Relaxed structures: Sc4Cu2ZnAl

Films of Sc4Cu2ZnAl with (11-20) faces were cut to different thicknesses. Each has the bulk's composition, and bare surfaces. Indices refer to the conventional cell of the ordered crystal (R-3m). On the cubic axes of the simpler crystal in which Al and Zn aren't told apart, (11-20) is of the type {110}. The in-plane lattice was held at the bulk's, and all atoms relaxed.

Sc4Cu2ZnAl (R-3m), relaxed in r2SCAN+rVV10:
{"group": "R-3m", "cell": {"a": 4.659, "c": 22.828}, "sites": [["Al", "3b", 0, 0, 0.5], ["Cu", "6c", 0, 0, 0.2453], ["Sc", "6c", 0, 0, 0.1223], ["Sc", "6c", 0, 0, 0.3726], ["Zn", "3a", 0, 0, 0]]}

The (11-20) surface of Sc4Cu2ZnAl (R-3m), 4.6 Å film, relaxed in r2SCAN:
16
Lattice="8.0975 0.0007 0 -2.6988 7.6329 0 0 0 15.3177" pbc="T T F"
Al 4.049 0 6.442
Sc 4.026 2.896 6.433
Sc 1.373 4.737 6.433
Sc 6.764 0.947 6.518
Sc -1.365 6.687 6.518
Zn -1.349 3.816 6.594
Cu 1.428 1.881 6.883
Cu 3.971 5.753 6.883
Cu 5.32 1.936 8.435
Cu 0.078 5.697 8.435
Zn 0 0 8.723
Sc -0.016 2.871 8.8
Sc 5.414 4.763 8.8
Sc 2.722 0.921 8.885
Al 2.699 3.817 8.875
Sc 2.677 6.713 8.885

The (11-20) surface of Sc4Cu2ZnAl (R-3m), 4.6 Å film, relaxed in PBEsol:
16
Lattice="8.0305 0.0013 0 -2.6759 7.5682 0 0 0 15.3177" pbc="T T F"
Sc 3.991 2.882 6.412
Sc 1.363 4.688 6.412
Al 4.015 0.001 6.492
Sc 6.716 0.937 6.517
Sc -1.362 6.632 6.517
Zn -1.338 3.784 6.609
Cu 1.43 1.863 6.912
Cu 3.924 5.706 6.912
Cu 5.262 1.922 8.406
Cu 0.092 5.647 8.406
Zn 0 0 8.708
Sc -0.024 2.848 8.801
Al 2.677 3.785 8.826
Sc 5.379 4.721 8.801
Sc 2.701 0.904 8.905
Sc 2.653 6.666 8.905

The (11-20) surface of Sc4Cu2ZnAl (R-3m), 4.6 Å film, relaxed in r2SCAN+rVV10:
16
Lattice="8.071 0.0004 0 -2.6902 7.6086 0 0 0 15.3177" pbc="T T F"
Sc 4.018 2.897 6.405
Sc 1.362 4.712 6.405
Al 4.035 0 6.474
Sc 6.748 0.95 6.499
Sc -1.367 6.659 6.499
Zn -1.345 3.804 6.612
Cu 1.432 1.871 6.901
Cu 3.949 5.738 6.901
Cu 5.294 1.933 8.416
Cu 0.087 5.676 8.416
Zn 0 0 8.706
Sc -0.022 2.855 8.819
Al 2.69 3.805 8.844
Sc 5.403 4.754 8.819
Sc 2.708 0.908 8.913
Sc 2.673 6.702 8.913

The (11-20) surface of Sc4Cu2ZnAl (R-3m), 7.0 Å film, relaxed in r2SCAN:
24
Lattice="8.0975 0.0007 0 -2.6988 7.6329 0 0 0 17.6355" pbc="T T F"
Al 4.049 0 6.204
Sc 6.735 0.973 6.518
Sc 4.085 2.862 6.475
Sc 1.314 4.771 6.475
Sc -1.336 6.661 6.518
Zn -1.349 3.816 6.552
Cu 1.43 1.89 6.813
Cu 3.969 5.744 6.813
Zn 0 0 8.818
Sc 2.762 0.871 8.818
Cu 5.376 2.083 8.818
Sc -0.032 2.817 8.818
Al 2.699 3.817 8.818
Sc 5.431 4.817 8.818
Cu 0.023 5.55 8.818
Sc 2.637 6.763 8.818
Cu 1.43 1.89 10.823
Cu 3.969 5.744 10.823
Sc 6.735 0.973 11.117
Zn -1.349 3.816 11.083
Sc -1.336 6.661 11.117
Sc 4.085 2.862 11.16
Sc 1.314 4.771 11.16
Al 4.049 0 11.432

The (11-20) surface of Sc4Cu2ZnAl (R-3m), 7.0 Å film, relaxed in PBEsol:
24
Lattice="8.0305 0.0013 0 -2.6759 7.5682 0 0 0 17.6355" pbc="T T F"
Al 4.015 0.001 6.252
Sc 6.691 0.966 6.533
Sc 4.046 2.849 6.488
Sc 1.309 4.72 6.488
Sc -1.336 6.604 6.533
Zn -1.338 3.784 6.559
Cu 1.417 1.872 6.828
Cu 3.937 5.697 6.828
Zn 0 0 8.818
Sc 2.733 0.861 8.818
Cu 5.31 2.046 8.818
Sc -0.036 2.797 8.818
Al 2.677 3.785 8.818
Sc 5.391 4.772 8.818
Cu 0.044 5.523 8.818
Sc 2.621 6.708 8.818
Cu 1.417 1.872 10.807
Cu 3.937 5.697 10.807
Sc 6.691 0.966 11.102
Sc 4.046 2.849 11.147
Zn -1.338 3.784 11.077
Sc 1.309 4.72 11.147
Sc -1.336 6.604 11.102
Al 4.015 0.001 11.384

The (11-20) surface of Sc4Cu2ZnAl (R-3m), 7.0 Å film, relaxed in r2SCAN+rVV10:
24
Lattice="8.071 0.0004 0 -2.6902 7.6086 0 0 0 17.6355" pbc="T T F"
Al 4.035 0 6.21
Sc 6.72 0.97 6.515
Sc 4.07 2.859 6.473
Sc 1.311 4.75 6.473
Sc -1.34 6.639 6.515
Zn -1.345 3.804 6.563
Cu 1.424 1.883 6.816
Cu 3.956 5.726 6.816
Zn 0 0 8.818
Sc 2.751 0.865 8.818
Cu 5.354 2.076 8.818
Sc -0.033 2.806 8.818
Al 2.69 3.805 8.818
Sc 5.414 4.803 8.818
Cu 0.027 5.533 8.818
Sc 2.63 6.744 8.818
Cu 1.424 1.883 10.82
Cu 3.956 5.726 10.82
Sc 6.72 0.97 11.12
Zn -1.345 3.804 11.072
Sc -1.34 6.639 11.12
Sc 4.07 2.859 11.163
Sc 1.311 4.75 11.163
Al 4.035 0 11.426

The (11-20) surface of Sc4Cu2ZnAl (R-3m), 9.3 Å film, relaxed in r2SCAN:
32
Lattice="8.0975 0.0007 0 -2.6988 7.6329 0 0 0 19.9532" pbc="T T F"
Sc 4.078 2.895 6.337
Sc 1.321 4.738 6.337
Al 4.049 0 6.426
Sc 6.777 0.967 6.466
Sc -1.378 6.667 6.466
Zn -1.349 3.816 6.574
Cu 1.442 1.895 6.819
Cu 3.957 5.738 6.819
Cu 5.284 1.976 8.567
Al 2.699 3.817 8.618
Cu 0.115 5.657 8.567
Zn 0 0 8.689
Sc -0.043 2.835 8.843
Sc 5.441 4.798 8.843
Sc 2.689 0.898 8.902
Sc 2.71 6.735 8.902
Sc 6.791 0.982 11.11
Sc 4.059 2.919 11.051
Sc 1.34 4.715 11.051
Sc -1.392 6.652 11.11
Al 4.049 0 11.335
Zn -1.349 3.816 11.264
Cu 1.464 1.841 11.386
Cu 3.935 5.793 11.386
Cu 5.306 1.922 13.134
Cu 0.092 5.712 13.134
Zn 0 0 13.379
Sc -0.029 2.85 13.487
Al 2.699 3.817 13.527
Sc 5.427 4.783 13.487
Sc 2.67 0.922 13.616
Sc 2.728 6.712 13.616

The (11-20) surface of Sc4Cu2ZnAl (R-3m), 9.3 Å film, relaxed in PBEsol:
32
Lattice="8.0305 0.0013 0 -2.6759 7.5682 0 0 0 19.9532" pbc="T T F"
Sc 4.037 2.879 6.348
Sc 1.318 4.691 6.348
Al 4.015 0.001 6.503
Sc 6.727 0.956 6.487
Sc -1.373 6.614 6.487
Zn -1.338 3.784 6.608
Cu 1.435 1.873 6.85
Cu 3.92 5.696 6.85
Cu 5.225 1.953 8.544
Cu 0.129 5.617 8.544
Al 2.677 3.785 8.617
Zn 0 0 8.689
Sc 2.66 0.89 8.933
Sc -0.044 2.812 8.851
Sc 5.398 4.758 8.851
Sc 2.695 6.68 8.933
Sc 4.033 2.896 11.02
Sc 1.322 4.674 11.02
Sc 6.736 0.974 11.102
Sc -1.382 6.596 11.102
Al 4.015 0.001 11.336
Zn -1.338 3.784 11.264
Cu 1.467 1.833 11.409
Cu 3.887 5.737 11.409
Cu 5.258 1.912 13.103
Cu 0.097 5.657 13.103
Zn 0 0 13.346
Sc -0.035 2.83 13.467
Al 2.677 3.785 13.45
Sc 5.389 4.74 13.467
Sc 2.656 0.907 13.605
Sc 2.699 6.663 13.605

The (11-20) surface of Sc4Cu2ZnAl (R-3m), 9.3 Å film, relaxed in r2SCAN+rVV10:
32
Lattice="8.071 0.0004 0 -2.6902 7.6086 0 0 0 19.9532" pbc="T T F"
Sc 4.067 2.892 6.33
Sc 1.314 4.717 6.33
Al 4.035 0 6.441
Sc 6.76 0.967 6.461
Sc -1.38 6.642 6.461
Zn -1.345 3.804 6.593
Cu 1.437 1.887 6.83
Cu 3.944 5.722 6.83
Cu 5.268 1.97 8.562
Al 2.69 3.805 8.612
Cu 0.113 5.639 8.562
Zn 0 0 8.684
Sc 2.679 0.894 8.91
Sc -0.043 2.825 8.853
Sc 5.424 4.784 8.853
Sc 2.702 6.715 8.91
Sc 4.047 2.911 11.043
Sc 1.334 4.698 11.043
Sc 6.769 0.979 11.1
Sc -1.389 6.63 11.1
Al 4.035 0 11.341
Zn -1.345 3.804 11.269
Cu 1.458 1.835 11.392
Cu 3.923 5.774 11.392
Cu 5.289 1.918 13.123
Cu 0.092 5.691 13.123
Zn 0 0 13.36
Sc -0.034 2.838 13.492
Al 2.69 3.805 13.512
Sc 5.415 4.771 13.492
Sc 2.659 0.912 13.623
Sc 2.722 6.697 13.623

The (11-20) surface of Sc4Cu2ZnAl (R-3m), 11.6 Å film, relaxed in r2SCAN:
40
Lattice="8.0975 0.0007 0 -2.6988 7.6329 0 0 0 22.2709" pbc="T T F"
Al 4.049 0 6.276
Sc 4.077 2.887 6.429
Sc 1.322 4.747 6.429
Sc 6.758 0.983 6.464
Zn -1.349 3.816 6.535
Sc -1.36 6.651 6.464
Cu 1.401 1.903 6.774
Cu 3.997 5.73 6.774
Zn 0 0 8.7
Cu 5.321 1.978 8.748
Cu 0.078 5.656 8.748
Sc 2.689 0.903 8.802
Sc -0.039 2.827 8.822
Al 2.699 3.817 8.765
Sc 5.438 4.806 8.822
Sc 2.71 6.73 8.802
Al 4.049 0 11.135
Sc 6.792 0.955 11.135
Cu 1.504 1.953 11.135
Sc 4.097 2.885 11.135
Zn -1.349 3.816 11.135
Sc 1.302 4.748 11.135
Cu 3.895 5.68 11.135
Sc -1.393 6.679 11.135
Sc -0.039 2.827 13.449
Sc 5.438 4.806 13.449
Sc 2.689 0.903 13.469
Cu 5.321 1.978 13.523
Al 2.699 3.817 13.506
Cu 0.078 5.656 13.523
Sc 2.71 6.73 13.469
Zn 0 0 13.571
Cu 1.401 1.903 15.497
Cu 3.997 5.73 15.497
Zn -1.349 3.816 15.736
Sc 6.758 0.983 15.807
Sc 4.077 2.887 15.841
Sc 1.322 4.747 15.841
Sc -1.36 6.651 15.807
Al 4.049 0 15.995

The (11-20) surface of Sc4Cu2ZnAl (R-3m), 11.6 Å film, relaxed in PBEsol:
40
Lattice="8.0305 0.0013 0 -2.6759 7.5682 0 0 0 22.2709" pbc="T T F"
Al 4.015 0.001 6.352
Sc 6.712 0.972 6.501
Sc 4.036 2.87 6.46
Sc 1.318 4.699 6.46
Sc -1.357 6.598 6.501
Zn -1.338 3.784 6.576
Cu 1.391 1.884 6.812
Cu 3.963 5.685 6.812
Zn 0 0 8.725
Cu 5.263 1.95 8.74
Cu 0.092 5.619 8.74
Sc 2.663 0.897 8.828
Sc -0.04 2.807 8.842
Al 2.677 3.785 8.783
Sc 5.395 4.763 8.842
Sc 2.692 6.673 8.828
Al 4.015 0.001 11.135
Sc 6.733 0.952 11.135
Cu 1.487 1.933 11.135
Sc 4.065 2.861 11.135
Zn -1.338 3.784 11.135
Sc 1.29 4.709 11.135
Cu 3.868 5.636 11.135
Sc -1.378 6.618 11.135
Sc 2.663 0.897 13.443
Sc -0.04 2.807 13.429
Sc 5.395 4.763 13.429
Sc 2.692 6.673 13.443
Zn 0 0 13.546
Cu 5.263 1.95 13.531
Al 2.677 3.785 13.488
Cu 0.092 5.619 13.531
Cu 1.391 1.884 15.459
Cu 3.963 5.685 15.459
Zn -1.338 3.784 15.695
Sc 6.712 0.972 15.77
Sc 4.036 2.87 15.811
Sc 1.318 4.699 15.811
Sc -1.357 6.598 15.77
Al 4.015 0.001 15.919

The (11-20) surface of Sc4Cu2ZnAl (R-3m), 11.6 Å film, relaxed in r2SCAN+rVV10:
40
Lattice="8.071 0.0004 0 -2.6902 7.6086 0 0 0 22.2709" pbc="T T F"
Al 4.035 0 6.286
Sc 4.063 2.882 6.434
Sc 1.317 4.727 6.434
Sc 6.742 0.98 6.468
Sc -1.361 6.629 6.468
Zn -1.345 3.804 6.559
Cu 1.395 1.896 6.787
Cu 3.986 5.713 6.787
Zn 0 0 8.705
Sc 2.68 0.898 8.807
Cu 5.304 1.972 8.752
Sc -0.04 2.816 8.835
Al 2.69 3.805 8.77
Sc 5.421 4.793 8.835
Cu 0.076 5.637 8.752
Sc 2.701 6.711 8.807
Al 4.035 0 11.135
Sc 6.77 0.951 11.135
Cu 1.498 1.944 11.135
Sc 4.084 2.875 11.135
Zn -1.345 3.804 11.135
Sc 1.297 4.734 11.135
Cu 3.882 5.665 11.135
Sc -1.39 6.658 11.135
Sc -0.04 2.816 13.436
Sc 5.421 4.793 13.436
Sc 2.68 0.898 13.464
Cu 5.304 1.972 13.519
Al 2.69 3.805 13.501
Cu 0.076 5.637 13.519
Sc 2.701 6.711 13.464
Zn 0 0 13.566
Cu 1.395 1.896 15.484
Cu 3.986 5.713 15.484
Zn -1.345 3.804 15.712
Sc 6.742 0.98 15.803
Sc 4.063 2.882 15.837
Sc 1.317 4.727 15.837
Sc -1.361 6.629 15.803
Al 4.035 0 15.985
